Relaxed structures: RhCo

In RhCo, every Co atom was replaced by Al or Cu. Each began in the structure of RhCo, and the atoms and the lattice relaxed within its symmetry.

RhAl (P-6m2), relaxed in PBEsol (VASP):
{"group": "P-6m2", "cell": {"a": 2.889, "c": 3.832}, "sites": [["Al", "1f", "2/3", "1/3", 0.5], ["Rh", "1a", 0, 0, 0]]}

RhAl (P-6m2), held on the lattice of RhCo, relaxed in PBEsol (VASP):
{"group": "P-6m2", "cell": {"a": 2.619, "c": 4.136}, "sites": [["Al", "1f", "2/3", "1/3", 0.5], ["Rh", "1a", 0, 0, 0]]}
